Relaxed structures: GaAlAsSb

In GaAlAsSb, every Al atom was replaced by B or In. Each began in the structure of GaAlAsSb, and the atoms and the lattice relaxed within its symmetry.

GaAlAsSb (R3m), relaxed in LDA (GPAW):
{"group": "R3m", "cell": {"a": 4.149, "c": 20.327}, "sites": [["Al", "3a", 0, 0, 0.9949], ["As", "3a", 0, 0, 0.8748], ["Ga", "3a", 0, 0, 0.5044], ["Sb", "3a", 0, 0, 0.3758]]}

GaBAsSb (R3m), relaxed in LDA (GPAW):
{"group": "R3m", "cell": {"a": 3.807, "c": 18.919}, "sites": [["As", "3a", 0, 0, 0.8857], ["B", "3a", 0, 0, 0.9946], ["Ga", "3a", 0, 0, 0.5037], ["Sb", "3a", 0, 0, 0.3659]]}
